Relaxed structures: In5S8

One point defect at a time was put into In5S8: S vacancy (4-fold site); S vacancy (3-fold site); S interstitial. The perfect cell has 26 atoms. Its lattice was held, and the atoms relaxed.

In5S8 (I-4m2), relaxed in r2SCAN:
{"group": "I-4m2", "cell": {"a": 7.595, "c": 10.743}, "sites": [["In", "2a", 0, 0, 0], ["In", "8i", 0, 0.235, 0.6174], ["S", "8i", 0, 0.2451, 0.3774], ["S", "8i", 0, 0.2682, 0.8659]]}

A neutral S vacancy (4-fold site) in In5S8 (I-4m2), 26-atom cell, relaxed in r2SCAN:
25
Lattice="0 -5.3707 5.3707 0 -5.3707 -5.3707 10.743 0 0" pbc="T T T"
In 6.717 -4.138 -4.071
S 4.12 -4.161 -4.012
S 3.945 -6.864 -1.443
S 6.888 -3.984 -1.387
In 9.494 -4.05 -1.321
S 9.53 -6.767 -1.244
S 1.273 -4.165 -1.206
S 4.12 -1.358 -1.209
In 6.717 -1.299 -1.233
In 1.354 -6.725 -0.966
In 5.391 -5.404 0.033
In 4.472 -1.326 1.326
S 6.925 -1.347 1.347
S 9.329 -9.342 1.353
In 9.503 -6.767 1.396
In 1.354 -4.405 1.355
S 9.53 -4.127 1.397
S 1.388 -6.882 1.511
S 6.794 -6.824 1.454
S 3.945 -3.928 1.493
S 1.35 -3.839 3.839
S 9.329 -6.723 3.971
In 9.346 -4.014 4.014
S 6.776 -4.065 4.065
In 3.992 -4.206 4.206

A neutral S vacancy (4-fold site) in In5S8 (I-4m2), 26-atom cell, relaxed in PBEsol:
25
Lattice="0 -5.3299 5.3299 0 -5.3299 -5.3299 10.6734 0 0" pbc="T T T"
In 6.67 -4.106 -4.051
S 4.083 -4.126 -3.96
S 3.914 -6.823 -1.432
S 6.842 -3.944 -1.386
S 9.462 -6.71 -1.252
In 9.433 -4.02 -1.31
S 1.278 -4.119 -1.211
S 4.083 -1.37 -1.204
In 6.67 -1.279 -1.224
In 1.342 -6.67 -0.958
In 5.354 -5.361 0.031
S 9.272 -9.275 1.34
In 1.342 -4.372 1.341
In 4.454 -1.321 1.321
S 6.905 -1.346 1.346
S 6.76 -6.774 1.444
In 9.444 -6.708 1.378
S 9.462 -4.078 1.38
S 1.388 -6.845 1.515
S 3.914 -3.898 1.494
S 1.338 -3.817 3.817
S 9.272 -6.669 3.945
S 6.719 -4.016 4.016
In 9.29 -3.992 3.992
In 3.96 -4.185 4.185

A neutral S vacancy (3-fold site) in In5S8 (I-4m2), 26-atom cell, relaxed in r2SCAN:
25
Lattice="0 -5.3707 5.3707 0 -5.3707 -5.3707 10.743 0 0" pbc="T T T"
In 6.607 -4.179 -4.102
S 4.058 -4.109 -3.989
In 1.289 -6.575 -1.566
S 3.876 -6.862 -1.393
S 6.866 -3.948 -1.422
S 1.356 -4.091 -1.28
S 4.058 -1.382 -1.262
S 9.556 -6.745 -1.223
In 9.509 -4.154 -1.217
In 6.607 -1.269 -1.192
In 5.313 -5.321 -0.05
In 1.289 -3.805 1.204
In 9.145 -6.622 1.252
S 1.431 -1.281 1.281
In 4.239 -1.285 1.285
S 6.657 -6.817 1.447
S 9.556 -4.148 1.374
S 6.775 -1.368 1.368
S 9.336 -9.251 1.479
S 3.876 -3.978 1.491
S 9.336 -6.85 3.88
S 1.473 -3.889 3.889
S 6.708 -4.086 4.086
In 4.155 -4.202 4.202
In 10.627 -5.236 5.236

A neutral S vacancy (3-fold site) in In5S8 (I-4m2), 26-atom cell, relaxed in PBEsol:
25
Lattice="0 -5.3299 5.3299 0 -5.3299 -5.3299 10.6734 0 0" pbc="T T T"
In 6.568 -4.153 -4.073
S 4.028 -4.087 -3.926
In 1.276 -6.517 -1.56
S 3.846 -6.829 -1.374
S 6.828 -3.911 -1.418
S 1.36 -4.039 -1.291
S 9.478 -6.7 -1.24
In 9.454 -4.118 -1.212
S 4.028 -1.404 -1.243
In 6.568 -1.257 -1.177
In 5.275 -5.275 -0.055
In 9.078 -6.556 1.226
In 1.276 -3.77 1.187
S 1.443 -1.258 1.258
In 4.239 -1.296 1.296
S 6.602 -6.771 1.441
S 9.478 -4.09 1.37
S 6.767 -1.374 1.374
S 9.265 -9.167 1.467
S 3.846 -3.956 1.499
S 9.265 -6.797 3.837
S 1.468 -3.853 3.853
S 6.665 -4.042 4.042
In 4.121 -4.194 4.194
In 10.552 -5.193 5.193

A neutral S interstitial in In5S8 (I-4m2), 26-atom cell, relaxed in r2SCAN:
27
Lattice="0 -5.3707 5.3707 0 -5.3707 -5.3707 10.743 0 0" pbc="T T T"
In 4.04 -6.631 -4.038
S 4.101 -4.105 -3.988
S 1.403 -6.798 -3.873
S 6.956 -6.652 -3.884
S 7.39 -6.969 -1.898
S 9.335 -6.46 -1.474
S 1.444 -9.262 -1.423
S 4.06 -6.865 -1.403
S 6.84 -3.856 -1.408
S 1.347 -4.082 -1.305
In 1.509 -6.596 -1.233
In 9.569 -3.877 -1.186
S 3.909 -1.451 -1.192
In 5.351 -5.26 -0.005
In 0.008 -10.658 0.065
In 6.646 -9.475 1.244
S 6.808 -6.814 1.313
S 1.285 -6.698 1.269
In 1.256 -4.117 1.269
S 9.29 -9.168 1.435
In 9.504 -6.534 1.373
S 9.436 -4.019 1.357
S 3.94 -3.924 1.532
In 6.393 -6.792 3.837
S 9.304 -6.709 3.987
S 6.634 -4.386 4.096
In 4.051 -4.251 4.202

A neutral S interstitial in In5S8 (I-4m2), 26-atom cell, relaxed in PBEsol:
27
Lattice="0 -5.3299 5.3299 0 -5.3299 -5.3299 10.6734 0 0" pbc="T T T"
In 4.041 -6.581 -4.008
S 6.908 -6.644 -3.868
S 4.079 -4.061 -3.945
S 1.405 -6.742 -3.83
S 7.302 -6.9 -1.852
S 9.273 -6.435 -1.465
S 1.437 -9.178 -1.409
S 4.051 -6.821 -1.387
S 6.807 -3.846 -1.417
S 1.36 -4.028 -1.299
In 1.517 -6.533 -1.207
In 9.515 -3.852 -1.178
S 3.859 -1.456 -1.197
In 5.31 -5.199 0.007
In 0.008 -10.585 0.064
In 6.613 -9.427 1.21
S 6.772 -6.774 1.279
S 1.283 -6.649 1.286
In 1.234 -4.074 1.268
S 9.226 -9.101 1.438
In 9.437 -6.476 1.35
S 9.355 -3.966 1.357
S 3.897 -3.883 1.536
In 6.341 -6.749 3.793
S 9.22 -6.654 3.956
S 6.609 -4.338 4.024
In 4.029 -4.225 4.175
